Magnetic moments of K4CaNi3F12 (Cmmm)

The starting structure is that of K4MgCu3F12 (Cmmm), with Cu replaced by Ni, and Mg replaced by Ca.

Method
VASP relaxed the atoms and the lattice in PBE+U, with PBE PAW potentials (F, K_sv, Ca_pv, Ni_pv), a 520 eV cutoff, Gaussian smearing of 0.05 eV, U = 6.2 eV on Ni d and 3×3×6 k-points along the computed cell's own vectors. r2SCAN was run once at that geometry, with no U, from the same starting spins. The spins are collinear and spin–orbit coupling is left out, so no moment has an orbital part. An atom's moment is the part within a sphere round it, so the atoms' moments needn't add up to the cell's. In a test, such moments on V to Ni lay typically 0.2 to 0.4 μB from measured ordered moments. In a test, a search of spin orders like the one below ended with antiparallel spins for three in four known antiferromagnets, and with parallel ones for seven in eight ferromagnets.

Computing times, on virtual CPUs of a shared server
Method | k-points | Work | Runs | Total CPU time
PBE+U (VASP) | 3×3×6 | 1 cell of 20 atoms, relaxed | 6 | 2.7 h
r2SCAN (VASP) | 3×3×6 | 1 cell of 20 atoms, fixed geometry | 1 | 72 min
A total includes any relaxation, mostly from another method's geometry, and further runs for band edges, spin states, other properties or references, whose cells and meshes can differ.

The PBE+U formation energy is against the pure elements, each relaxed by the same method but with no U on Ni. It includes the fitted corrections of Wang et al. (2021) that the Materials Project uses: −0.462 eV for each F and −2.541 eV for each Ni. In a test on known compounds, such values lay typically 0.05 eV per atom from measured enthalpies, and over 0.18 in one case of ten. It doesn't show whether the crystal is stable against other compounds.

Structure
The crystal is orthorhombic (Cmmm). Its 20-atom cell in extended XYZ format, in Å:
20
Lattice="4.1593 -8.2984 0 4.1593 8.2984 0 0 0 4.2072" pbc="T T T"
F 2.203 0 0
F 2.08 4.149 0
F 6.115 0 0
F 2.08 -4.149 0
F 4.159 -2.081 0
F 4.159 2.081 0
F 4.159 6.07 0
F 4.159 -6.07 0
F 4.159 0 2.104
F 4.159 4.085 2.104
F 0 0 2.104
F 4.159 -4.085 2.104
K 6.172 -2.144 2.104
K 6.172 2.144 2.104
K 2.147 -2.144 2.104
K 2.147 2.144 2.104
Ca 0 0 0
Ni 4.159 -4.101 0
Ni 4.159 0 0
Ni 4.159 4.101 0

Spin moments in μB, in the same order of atoms:
PBE+U: 0.02 0.00 0.02 0.00 0.04 0.00 −0.02 0.02 0.04 −0.04 0.00 0.04 0.00 0.00 0.00 0.00 0.01 1.85 1.85 −1.84
r2SCAN: 0.03 0.00 0.03 0.00 0.05 0.00 −0.04 0.04 0.06 −0.06 0.00 0.06 0.00 0.00 0.00 0.00 0.01 1.77 1.77 −1.76

Results
Property | Method and value
Net spin moment of the 20-atom cell | PBE+U gives 2.00 μB, r2SCAN gives 2.01 μB
Formation energy | PBE+U gives −2.925 eV/atom
Volume | PBE+U gives 14.52 Å³ per atom

In PBE+U the state given has antiparallel spins that don't cancel, and a gap at the computed k-points. Its spins started with sizes of 3 μB on Ni. The crystal was first relaxed from a start with parallel spins, and two other patterns of signs were then tried at that geometry. The lower lay 14 meV per atom of Ni below the first state, so it was relaxed in its turn and is the one given. The first had parallel spins, with a net moment of 6.00 μB for this cell. An order that wasn't tried may lie lower. The relaxation kept the symmetry of the atoms and their starting spins. Any distortions of under 0.02 Å were then averaged out.